Relaxed structures: LaN

Superlattices of LaN and YN were built with (001) interfaces. Each has n planes of La and then n of Y, and n was varied. Each stands free: its atoms and lattice relaxed, so the two kinds of layer share one in-plane lattice. The two pure crystals are given unstrained, in the same structure.

LaYN2 (P4/mmm), 1 + 1 superlattice, unstable to distortion according to a learned potential, relaxed in r2SCAN (VASP):
{"group": "P4/mmm", "cell": {"a": 3.619, "c": 5.113}, "sites": [["La", "1d", 0.5, 0.5, 0.5], ["N", "1b", 0, 0, 0.5], ["N", "1c", 0.5, 0.5, 0], ["Y", "1a", 0, 0, 0]]}

LaYN2 (P4/mmm), 1 + 1 superlattice, unstable to distortion according to a learned potential, relaxed in PBEsol (VASP):
{"group": "P4/mmm", "cell": {"a": 3.584, "c": 5.071}, "sites": [["La", "1d", 0.5, 0.5, 0.5], ["N", "1b", 0, 0, 0.5], ["N", "1c", 0.5, 0.5, 0], ["Y", "1a", 0, 0, 0]]}

LaYN2 (P4/nmm), 2 + 2 superlattice, relaxed in r2SCAN (VASP):
{"group": "P4/nmm", "origin": 2, "cell": {"a": 3.601, "c": 10.34}, "sites": [["La", "2c", 0.25, 0.25, 0.8606], ["N", "2c", 0.25, 0.25, 0.1518], ["N", "2c", 0.25, 0.25, 0.6159], ["Y", "2c", 0.25, 0.25, 0.3843]]}

LaYN2 (P4/nmm), 2 + 2 superlattice, relaxed in PBEsol (VASP):
{"group": "P4/nmm", "origin": 2, "cell": {"a": 3.559, "c": 10.285}, "sites": [["La", "2c", 0.25, 0.25, 0.8604], ["N", "2c", 0.25, 0.25, 0.1544], ["N", "2c", 0.25, 0.25, 0.6167], ["Y", "2c", 0.25, 0.25, 0.3845]]}

LaYN2 (P4/mmm), 3 + 3 superlattice, unstable to distortion according to a learned potential, relaxed in r2SCAN (VASP):
{"group": "P4/mmm", "cell": {"a": 3.613, "c": 15.393}, "sites": [["La", "1a", 0, 0, 0], ["La", "2h", 0.5, 0.5, 0.1797], ["N", "1b", 0, 0, 0.5], ["N", "1c", 0.5, 0.5, 0], ["N", "2g", 0, 0, 0.184], ["N", "2h", 0.5, 0.5, 0.3451], ["Y", "1d", 0.5, 0.5, 0.5], ["Y", "2g", 0, 0, 0.3446]]}

LaYN2 (P4/mmm), 3 + 3 superlattice, unstable to distortion according to a learned potential, relaxed in PBEsol (VASP):
{"group": "P4/mmm", "cell": {"a": 3.579, "c": 15.247}, "sites": [["La", "1a", 0, 0, 0], ["La", "2h", 0.5, 0.5, 0.1788], ["N", "1b", 0, 0, 0.5], ["N", "1c", 0.5, 0.5, 0], ["N", "2g", 0, 0, 0.1827], ["N", "2h", 0.5, 0.5, 0.3445], ["Y", "1d", 0.5, 0.5, 0.5], ["Y", "2g", 0, 0, 0.3443]]}

LaYN2 (P4/nmm), 4 + 4 superlattice, relaxed in r2SCAN (VASP):
{"group": "P4/nmm", "origin": 2, "cell": {"a": 3.6, "c": 20.67}, "sites": [["La", "2c", 0.25, 0.25, 0.0645], ["La", "2c", 0.25, 0.25, 0.7966], ["N", "2c", 0.25, 0.25, 0.2095], ["N", "2c", 0.25, 0.25, 0.4418], ["N", "2c", 0.25, 0.25, 0.6742], ["N", "2c", 0.25, 0.25, 0.942], ["Y", "2c", 0.25, 0.25, 0.326], ["Y", "2c", 0.25, 0.25, 0.5581]]}

LaYN2 (P4/nmm), 4 + 4 superlattice, relaxed in PBEsol (VASP):
{"group": "P4/nmm", "origin": 2, "cell": {"a": 3.558, "c": 20.554}, "sites": [["La", "2c", 0.25, 0.25, 0.0644], ["La", "2c", 0.25, 0.25, 0.7964], ["N", "2c", 0.25, 0.25, 0.2107], ["N", "2c", 0.25, 0.25, 0.442], ["N", "2c", 0.25, 0.25, 0.6746], ["N", "2c", 0.25, 0.25, 0.9438], ["Y", "2c", 0.25, 0.25, 0.3261], ["Y", "2c", 0.25, 0.25, 0.558]]}
